Relaxed structures: Ti2WMn3

In Ti2WMn3, every Mn atom was replaced by Cr, Fe or Hf. Each began in the structure of Ti2WMn3, and the atoms and the lattice relaxed within its symmetry.

Ti2WMn3 (P4/mmm), spin-polarized, relaxed in r2SCAN (our DFT code):
{"group": "P4/mmm", "cell": {"a": 2.972, "c": 8.956}, "sites": [["Mn", "1d", 0.5, 0.5, 0.5], ["Mn", "2h", 0.5, 0.5, 0.1618], ["Ti", "2g", 0, 0, 0.3329], ["W", "1a", 0, 0, 0]]}

Ti2WMn3 (P4/mmm), spin-polarized, relaxed in BEEF-vdW (VASP):
{"group": "P4/mmm", "cell": {"a": 2.985, "c": 8.968}, "sites": [["Mn", "1d", 0.5, 0.5, 0.5], ["Mn", "2h", 0.5, 0.5, 0.1636], ["Ti", "2g", 0, 0, 0.3359], ["W", "1a", 0, 0, 0]]}

Ti2WCr3 (P4/mmm), spin-polarized, relaxed in PBEsol (our DFT code):
{"group": "P4/mmm", "cell": {"a": 2.988, "c": 9.023}, "sites": [["Cr", "1d", 0.5, 0.5, 0.5], ["Cr", "2h", 0.5, 0.5, 0.1632], ["Ti", "2g", 0, 0, 0.3334], ["W", "1a", 0, 0, 0]]}

Ti2WCr3 (P4/mmm), spin-polarized, relaxed in BEEF-vdW (VASP):
{"group": "P4/mmm", "cell": {"a": 3.027, "c": 9.17}, "sites": [["Cr", "1d", 0.5, 0.5, 0.5], ["Cr", "2h", 0.5, 0.5, 0.1628], ["Ti", "2g", 0, 0, 0.3309], ["W", "1a", 0, 0, 0]]}

Ti2WFe3 (P4/mmm), spin-polarized, relaxed in PBEsol (our DFT code):
{"group": "P4/mmm", "cell": {"a": 2.909, "c": 8.945}, "sites": [["Fe", "1d", 0.5, 0.5, 0.5], ["Fe", "2h", 0.5, 0.5, 0.173], ["Ti", "2g", 0, 0, 0.3362], ["W", "1a", 0, 0, 0]]}

Ti2WFe3 (P4/mmm), spin-polarized, relaxed in BEEF-vdW (VASP):
{"group": "P4/mmm", "cell": {"a": 2.958, "c": 9.048}, "sites": [["Fe", "1d", 0.5, 0.5, 0.5], ["Fe", "2h", 0.5, 0.5, 0.1713], ["Ti", "2g", 0, 0, 0.336], ["W", "1a", 0, 0, 0]]}

Ti2WHf3 (P4/mmm), unstable to distortion according to a learned potential, relaxed in PBEsol (our DFT code):
{"group": "P4/mmm", "cell": {"a": 3.276, "c": 10.504}, "sites": [["Hf", "1d", 0.5, 0.5, 0.5], ["Hf", "2h", 0.5, 0.5, 0.1526], ["Ti", "2g", 0, 0, 0.3272], ["W", "1a", 0, 0, 0]]}

Ti2WHf3 (P4/mmm), unstable to distortion according to a learned potential, relaxed in BEEF-vdW (VASP):
{"group": "P4/mmm", "cell": {"a": 3.313, "c": 10.705}, "sites": [["Hf", "1d", 0.5, 0.5, 0.5], ["Hf", "2h", 0.5, 0.5, 0.1523], ["Ti", "2g", 0, 0, 0.3273], ["W", "1a", 0, 0, 0]]}

Ti2WHf3 (P4/mmm), unstable to distortion according to a learned potential, relaxed in HSE06 (our DFT code):
{"group": "P4/mmm", "cell": {"a": 3.288, "c": 10.949}, "sites": [["Hf", "1d", 0.5, 0.5, 0.5], ["Hf", "2h", 0.5, 0.5, 0.1476], ["Ti", "2g", 0, 0, 0.3252], ["W", "1a", 0, 0, 0]]}

Ti2WHf3 (P4/mmm), unstable to distortion according to a learned potential, relaxed in HSEsol (our DFT code):
{"group": "P4/mmm", "cell": {"a": 3.257, "c": 10.829}, "sites": [["Hf", "1d", 0.5, 0.5, 0.5], ["Hf", "2h", 0.5, 0.5, 0.1486], ["Ti", "2g", 0, 0, 0.3244], ["W", "1a", 0, 0, 0]]}
